Relaxed structures: Pb4Sn2S3Se3

One point defect at a time was put into Pb4Sn2S3Se3: S vacancy (site 1 of 3); Se vacancy (site 2 of 3); Pb vacancy (site 2 of 4). The perfect cell has 24 atoms. Its lattice was held, and the atoms relaxed.

Pb4Sn2S3Se3 (Pmm2), relaxed in r2SCAN (our DFT code):
{"group": "Pmm2", "cell": {"a": 4.246, "b": 6.042, "c": 12.883}, "sites": [["Pb", "1b", 0, 0.5, 0.1761], ["Pb", "1b", 0, 0.5, 0.8357], ["Pb", "1c", 0.5, 0, 0.3335], ["Pb", "1c", 0.5, 0, 0.6813], ["S", "1a", 0, 0, 0.1526], ["S", "1a", 0, 0, 0.8331], ["S", "1d", 0.5, 0.5, 0.333], ["Se", "1a", 0, 0, 0.4934], ["Se", "1d", 0.5, 0.5, 0.0004], ["Se", "1d", 0.5, 0.5, 0.6559], ["Sn", "1b", 0, 0.5, 0.4964], ["Sn", "1c", 0.5, 0, 0.0085]]}

Pb4Sn2S3Se3 (Pmm2), relaxed in MS1 (VASP):
{"group": "Pmm2", "cell": {"a": 4.243, "b": 6.04, "c": 12.884}, "sites": [["Pb", "1a", 0, 0, 0.3335], ["Pb", "1a", 0, 0, 0.6808], ["Pb", "1d", 0.5, 0.5, 0.1755], ["Pb", "1d", 0.5, 0.5, 0.8357], ["S", "1b", 0, 0.5, 0.3328], ["S", "1c", 0.5, 0, 0.1529], ["S", "1c", 0.5, 0, 0.8329], ["Se", "1b", 0, 0.5, 0.6569], ["Se", "1b", 0, 0.5, 0.9999], ["Se", "1c", 0.5, 0, 0.4937], ["Sn", "1a", 0, 0, 0.0076], ["Sn", "1d", 0.5, 0.5, 0.4978]]}

Pb4Sn2S3Se3 (Pmm2), relaxed in LDA (SIESTA):
{"group": "Pmm2", "cell": {"a": 4.182, "b": 5.944, "c": 12.582}, "sites": [["Pb", "1b", 0, 0.5, 0.1738], ["Pb", "1b", 0, 0.5, 0.8323], ["Pb", "1c", 0.5, 0, 0.3262], ["Pb", "1c", 0.5, 0, 0.6755], ["S", "1a", 0, 0, 0.1596], ["S", "1a", 0, 0, 0.8413], ["S", "1d", 0.5, 0.5, 0.337], ["Se", "1a", 0, 0, 0.4991], ["Se", "1d", 0.5, 0.5, 0.0027], ["Se", "1d", 0.5, 0.5, 0.6589], ["Sn", "1b", 0, 0.5, 0.4924], ["Sn", "1c", 0.5, 0, 0.0012]]}

A neutral S vacancy (site 1 of 3) in Pb4Sn2S3Se3 (Pmm2), 24-atom cell, relaxed in r2SCAN (our DFT code):
23
Lattice="4.2458 6.0421 0 4.2458 -6.0421 0 -4.2458 0 -12.8828" pbc="T T T"
Se 0 -3.021 -12.875
Se 0 3.021 -12.875
S -2.123 0 -11.122
Pb 2.123 -2.93 -10.819
Pb 2.123 2.93 -10.819
S 2.123 0 -10.636
Pb 0.088 0 -8.629
Pb 4.158 0 -8.629
Se 0 -3.021 -8.421
Se 0 3.021 -8.421
Se 2.123 0 -6.51
Sn 2.123 -2.985 -6.425
Sn 2.123 2.985 -6.425
Se 6.369 0 -6.326
S 4.246 -3.021 -4.255
S 4.246 3.021 -4.255
Pb -0.231 0 -4.132
Pb 4.476 0 -4.132
Pb 2.123 -3.118 -2.352
Pb 2.123 3.118 -2.352
S 2.123 0 -1.968
Sn 0.185 0 -0.082
Sn 4.061 0 -0.082

A neutral S vacancy (site 1 of 3) in Pb4Sn2S3Se3 (Pmm2), 24-atom cell, relaxed in PBEsol (our DFT code):
23
Lattice="4.1914 5.9532 0 4.1914 -5.9532 0 -4.1914 0 -12.6032" pbc="T T T"
S -2.096 0 -10.767
S 2.096 0 -10.563
Pb 2.096 -2.937 -10.508
Pb 2.096 2.937 -10.508
Pb 0.046 0 -8.468
Pb 4.146 0 -8.468
Se 0 -2.977 -8.302
Se 0 2.977 -8.302
Se 6.287 0 -6.256
Sn 2.096 -2.973 -6.21
Se 2.096 0 -6.242
Sn 2.096 2.973 -6.21
S 4.191 -2.977 -4.251
S 4.191 2.977 -4.251
Pb -0.103 0 -4.044
Pb 4.294 0 -4.044
Pb 2.096 -3.037 -2.221
Pb 2.096 3.037 -2.221
S 2.096 0 -2.002
Se 4.191 -2.977 -0.05
Sn 0.07 0 -0.044
Sn 4.122 0 -0.044
Se 4.191 2.977 -0.05

A neutral S vacancy (site 1 of 3) in Pb4Sn2S3Se3 (Pmm2), 24-atom cell, relaxed in MS1 (VASP):
23
Lattice="4.2426 6.0401 0 4.2426 -6.0401 0 -4.2426 0 -12.8845" pbc="T T T"
S -2.121 0 -11.1
Pb 2.121 -2.938 -10.823
Pb 2.121 2.938 -10.823
S 2.121 0 -10.655
Pb 0.104 0 -8.614
Pb 4.139 0 -8.614
Se 0 -3.02 -8.443
Se 0 3.02 -8.443
Se 2.121 0 -6.481
Sn 2.121 -2.997 -6.439
Sn 2.121 2.997 -6.439
Se 6.364 0 -6.331
S 4.243 -3.02 -4.26
S 4.243 3.02 -4.26
Pb -0.242 0 -4.121
Pb 4.485 0 -4.121
Pb 2.121 -3.112 -2.347
Pb 2.121 3.112 -2.347
S 2.121 0 -1.979
Sn 0.18 0 -0.076
Sn 4.063 0 -0.076
Se 4.243 -3.02 -0.002
Se 4.243 3.02 -0.002

A neutral S vacancy (site 1 of 3) in Pb4Sn2S3Se3 (Pmm2), 24-atom cell, relaxed in LDA (SIESTA):
23
Lattice="4.1821 5.9435 0 4.1821 -5.9435 0 -4.1821 0 -12.5822" pbc="T T T"
S -2.091 0 -10.715
S 2.091 0 -10.589
Pb 2.091 -2.954 -10.482
Pb 2.091 2.954 -10.482
Pb 0.024 0 -8.467
Pb 4.158 0 -8.467
Se 0 -2.972 -8.293
Se 0 2.972 -8.293
Se 6.273 0 -6.27
Sn 2.091 -2.966 -6.188
Se 2.091 0 -6.224
Sn 2.091 2.966 -6.188
S 4.182 -2.972 -4.244
S 4.182 2.972 -4.244
Pb -0.083 0 -4.023
Pb 4.265 0 -4.023
Pb 2.091 -3.033 -2.208
Pb 2.091 3.033 -2.208
S 2.091 0 -2.022
Se 4.182 -2.972 -0.049
Sn 0.018 0 -0.047
Sn 4.164 0 -0.047
Se 4.182 2.972 -0.049

A neutral Se vacancy (site 2 of 3) in Pb4Sn2S3Se3 (Pmm2), 24-atom cell, relaxed in r2SCAN (our DFT code):
23
Lattice="4.2458 6.0421 0 4.2458 -6.0421 0 -4.2458 0 -12.8828" pbc="T T T"
S -2.123 0 -10.959
Pb 2.123 -2.989 -10.649
Pb 2.123 2.989 -10.649
S 2.123 0 -10.428
Se 0 -3.021 -8.576
Pb 0.052 0 -8.592
Pb 4.193 0 -8.592
Se 0 3.021 -8.576
Se 2.123 0 -6.455
Sn 2.123 -3.03 -6.226
Sn 2.123 3.03 -6.226
S 4.246 -3.021 -4.45
Pb -0.36 0 -4.415
Pb 4.606 0 -4.415
S 4.246 3.021 -4.45
Pb 2.123 -3.015 -2.162
S 6.369 0 -2.25
Pb 2.123 3.015 -2.162
S 2.123 0 -1.867
Se 4.246 -3.021 -0.112
Se 4.246 3.021 -0.112
Sn 0.18 0 -0.04
Sn 4.066 0 -0.04

A neutral Se vacancy (site 2 of 3) in Pb4Sn2S3Se3 (Pmm2), 24-atom cell, relaxed in PBEsol (our DFT code):
23
Lattice="4.1914 5.9532 0 4.1914 -5.9532 0 -4.1914 0 -12.6032" pbc="T T T"
S -2.096 0 -10.646
Pb 2.096 -2.97 -10.466
Pb 2.096 2.97 -10.466
S 2.096 0 -10.403
Pb -0.001 0 -8.478
Pb 4.192 0 -8.478
Se 0 -2.977 -8.283
Se 0 2.977 -8.283
Se 2.096 0 -6.273
Sn 2.096 -3.023 -6.16
Sn 2.096 3.023 -6.16
S 4.191 -2.977 -4.258
Pb -0.214 0 -4.254
Pb 4.405 0 -4.254
S 4.191 2.977 -4.258
Pb 2.096 -2.956 -2.177
Pb 2.096 2.956 -2.177
S 2.096 0 -2.018
S 6.287 0 -2.046
Sn 0.077 0 -0.071
Sn 4.114 0 -0.071
Se 4.191 -2.977 -0.035
Se 4.191 2.977 -0.035

A neutral Se vacancy (site 2 of 3) in Pb4Sn2S3Se3 (Pmm2), 24-atom cell, relaxed in MS1 (VASP):
23
Lattice="4.2426 6.0401 0 4.2426 -6.0401 0 -4.2426 0 -12.8845" pbc="T T T"
S -2.121 0 -10.937
Pb 2.121 -3.005 -10.642
Pb 2.121 3.005 -10.642
S 2.121 0 -10.498
Pb 0.078 0 -8.614
Pb 4.165 0 -8.614
Se 0 -3.02 -8.546
Se 0 3.02 -8.546
Se 2.121 0 -6.446
Sn 2.121 -3.058 -6.24
Sn 2.121 3.058 -6.24
S 4.243 -3.02 -4.426
Pb -0.364 0 -4.436
Pb 4.606 0 -4.436
S 4.243 3.02 -4.426
Pb 2.121 -3.013 -2.153
S 6.364 0 -2.236
Pb 2.121 3.013 -2.153
S 2.121 0 -1.901
Se 4.243 -3.02 -0.081
Sn 0.176 0 -0.063
Sn 4.066 0 -0.063
Se 4.243 3.02 -0.081

A neutral Se vacancy (site 2 of 3) in Pb4Sn2S3Se3 (Pmm2), 24-atom cell, relaxed in LDA (SIESTA):
23
Lattice="4.1821 5.9435 0 4.1821 -5.9435 0 -4.1821 0 -12.5822" pbc="T T T"
S -2.091 0 -10.607
Pb 2.091 -2.963 -10.458
Pb 2.091 2.963 -10.458
S 2.091 0 -10.449
Pb -0.04 0 -8.449
Pb 4.222 0 -8.449
Se 0 -2.972 -8.271
Se 0 2.972 -8.271
Se 2.091 0 -6.268
Sn 2.091 -3.058 -6.164
Sn 2.091 3.058 -6.164
S 4.182 -2.972 -4.242
Pb -0.147 0 -4.219
Pb 4.329 0 -4.219
S 4.182 2.972 -4.242
Pb 2.091 -2.948 -2.185
Pb 2.091 2.948 -2.185
S 2.091 0 -2.072
S 6.273 0 -2.016
Se 4.182 -2.972 -0.031
Sn 0.03 0 -0.049
Sn 4.152 0 -0.049
Se 4.182 2.972 -0.031

A neutral Pb vacancy (site 2 of 4) in Pb4Sn2S3Se3 (Pmm2), 24-atom cell, relaxed in r2SCAN (our DFT code):
23
Lattice="4.2458 6.0421 0 4.2458 -6.0421 0 -4.2458 0 -12.8828" pbc="T T T"
Sn 0 0 -12.728
S -1.992 0 -10.921
S 1.992 0 -10.921
Pb 2.123 -3.021 -10.661
Pb 2.123 3.021 -10.661
Pb 0 0 -8.551
Se 0 -3.032 -8.546
Pb 4.246 0 -8.525
Se 0 3.032 -8.546
Se 2.172 0 -6.45
Se 6.32 0 -6.45
Sn 2.123 -3.021 -6.232
Sn 2.123 3.021 -6.232
S 4.246 -3.083 -4.496
S 4.246 3.083 -4.496
Pb 0 0 -4.179
Pb 2.123 -3.021 -2.256
Pb 2.123 3.021 -2.256
S 1.908 0 -1.976
S 6.584 0 -1.976
Sn 0 0 -0.209
Se 4.246 -3.038 -0.115
Se 4.246 3.038 -0.115

A neutral Pb vacancy (site 2 of 4) in Pb4Sn2S3Se3 (Pmm2), 24-atom cell, relaxed in PBEsol (our DFT code):
23
Lattice="4.1914 5.9532 0 4.1914 -5.9532 0 -4.1914 0 -12.6032" pbc="T T T"
S -2.078 0 -10.654
S 2.078 0 -10.654
Pb 2.096 -2.977 -10.472
Pb 2.096 2.977 -10.472
Pb 4.191 0 -8.47
Pb 0 0 -8.388
Se 0 -2.985 -8.285
Se 0 2.985 -8.285
Se 2.129 0 -6.284
Se 6.253 0 -6.284
Sn 2.096 -2.977 -6.15
Sn 2.096 2.977 -6.15
S 4.191 -3.025 -4.342
S 4.191 3.025 -4.342
Pb 0 0 -4.128
Pb 2.096 -2.977 -2.273
Pb 2.096 2.977 -2.273
S 1.963 0 -1.876
S 6.42 0 -1.876
Se 4.191 -2.994 -0.07
Sn 0 0 -0.085
Se 4.191 2.994 -0.07
Sn 4.191 0 -0.027

A neutral Pb vacancy (site 2 of 4) in Pb4Sn2S3Se3 (Pmm2), 24-atom cell, relaxed in MS1 (VASP):
23
Lattice="4.2426 6.0401 0 4.2426 -6.0401 0 -4.2426 0 -12.8845" pbc="T T T"
Sn 0 0 -12.721
S -1.998 0 -10.912
S 1.998 0 -10.912
Pb 2.121 -3.02 -10.662
Pb 2.121 3.02 -10.662
Se 0 -3.031 -8.553
Pb 0 0 -8.561
Se 0 3.031 -8.553
Pb 4.243 0 -8.519
Se 2.165 0 -6.454
Se 6.32 0 -6.454
Sn 2.121 -3.02 -6.248
Sn 2.121 3.02 -6.248
S 4.243 -3.082 -4.498
S 4.243 3.082 -4.498
Pb 0 0 -4.18
Pb 2.121 -3.02 -2.257
Pb 2.121 3.02 -2.257
S 1.908 0 -1.974
S 6.577 0 -1.974
Sn 0 0 -0.198
Se 4.243 -3.036 -0.112
Se 4.243 3.036 -0.112

A neutral Pb vacancy (site 2 of 4) in Pb4Sn2S3Se3 (Pmm2), 24-atom cell, relaxed in LDA (SIESTA):
23
Lattice="4.1821 5.9435 0 4.1821 -5.9435 0 -4.1821 0 -12.5822" pbc="T T T"
S -2.083 0 -10.631
S 2.083 0 -10.631
Pb 2.091 -2.972 -10.457
Pb 2.091 2.972 -10.457
Pb 4.182 0 -8.474
Pb 0 0 -8.378
Se 0 -2.98 -8.274
Se 0 2.98 -8.274
Se 2.127 0 -6.276
Se 6.237 0 -6.276
Sn 2.091 -2.972 -6.139
Sn 2.091 2.972 -6.139
S 4.182 -3.018 -4.322
S 4.182 3.018 -4.322
Pb 0 0 -4.122
Pb 2.091 -2.972 -2.27
Pb 2.091 2.972 -2.27
S 1.964 0 -1.875
S 6.4 0 -1.875
Se 4.182 -2.99 -0.066
Sn 0 0 -0.064
Se 4.182 2.99 -0.066
Sn 4.182 0 -0.049
